Magnetic moments of NaNiF3 (Pnma)

The starting structure is Materials Project mp-561480.

Method
VASP relaxed the atoms and the lattice in PBE+U, with PBE PAW potentials (F, Na_pv, Ni_pv), a 520 eV cutoff, Gaussian smearing of 0.05 eV, U = 6.2 eV on Ni d and 4×3×4 k-points along the computed cell's own vectors. r2SCAN was run once at that geometry, with no U, from the same starting spins. The spins are collinear and spin–orbit coupling is left out, so no moment has an orbital part. An atom's moment is the part within a sphere round it, so the atoms' moments needn't add up to the cell's. In a test, such moments on V to Ni lay typically 0.2 to 0.4 μB from measured ordered moments. In a test, a search of spin orders like the one below ended with antiparallel spins for three in four known antiferromagnets, and with parallel ones for seven in eight ferromagnets.

Computing times, on virtual CPUs of a shared Intel Xeon server
Method | k-points | Work | Runs | Total CPU time
PBE+U (VASP) | 4×3×4 | 1 cell of 20 atoms, relaxed | 6 | 2.3 h
r2SCAN (VASP) | 4×3×4 | 1 cell of 20 atoms, fixed geometry | 1 | 49 min
A total includes any relaxation, mostly from another method's geometry, and further runs for band edges, spin states, other properties or references, whose cells and meshes can differ.

The PBE+U formation energy is against the pure elements, each relaxed by the same method but with no U on Ni. It includes the fitted corrections of Wang et al. (2021) that the Materials Project uses: −0.462 eV for each F and −2.541 eV for each Ni. In a test on known compounds, such values lay typically 0.05 eV per atom from measured enthalpies, and over 0.18 in one case of ten. It doesn't show whether the crystal is stable against other compounds.

Structure
The crystal is orthorhombic (Pnma). Its 20-atom cell in fractional coordinates:
a, b, c = 5.594, 7.767, 5.417 Å; α, β, γ = 90°, 90°, 90°
F 0.7983 0.4471 0.6983
F 0.7017 0.5529 0.1983
F 0.2983 0.0529 0.8017
F 0.2017 0.9471 0.3017
F 0.2017 0.5529 0.3017
F 0.2983 0.4471 0.8017
F 0.7017 0.9471 0.1983
F 0.7983 0.0529 0.6983
F 0.9657 0.25 0.1015
F 0.5343 0.75 0.6015
F 0.4657 0.25 0.3985
F 0.0343 0.75 0.8985
Na 0.4445 0.75 0.015
Na 0.0555 0.25 0.515
Na 0.9445 0.75 0.485
Na 0.5555 0.25 0.985
Ni 0.5 0.5 0.5
Ni 0 0.5 0
Ni 0 0 0
Ni 0.5 0 0.5

Spin moments in μB, in the same order of atoms:
PBE+U: 0.00 0.00 0.00 0.00 0.00 0.00 0.00 0.00 0.00 0.00 0.00 0.00 0.00 0.00 0.00 0.00 1.83 −1.83 1.83 −1.83
r2SCAN: 0.00 0.00 0.00 0.00 0.00 0.00 0.00 0.00 0.00 0.00 0.00 0.00 0.00 0.00 0.00 0.00 1.74 −1.74 1.74 −1.74

Results
Net spin moment of the 20-atom cell: PBE+U gives 0.00 μB, r2SCAN gives 0.00 μB
Formation energy: PBE+U gives −2.628 eV/atom
Volume: PBE+U gives 11.77 Å³ per atom

In PBE+U the state given has antiparallel spins that cancel, and a gap at the computed k-points. Its spins started with sizes of 3 μB on Ni. The crystal was first relaxed from a start with parallel spins, and two other patterns of signs were then tried at that geometry. The lower lay 27 meV per atom of Ni below the first state, so it was relaxed in its turn and is the one given. The first had parallel spins, with a net moment of 8.00 μB for this cell. An order that wasn't tried may lie lower. The relaxation kept the symmetry of the atoms and their starting spins. Any distortions of under 0.02 Å were then averaged out.

Experiment
The measured lattice constant c is 5.369 Å (Gonzalo et al., 2015; the middle of 3 reports), while PBE+U gives 5.417 Å. The measured lattice constant a is 5.529 Å (Crystallography Open Database entry 1521771, 1969; the middle of 3 reports), while PBE+U gives 5.594 Å. The measured lattice constant b is 7.695 Å at 293 K (Lütgert and Babel, 1992; the middle of 3 reports), while PBE+U gives 7.767 Å.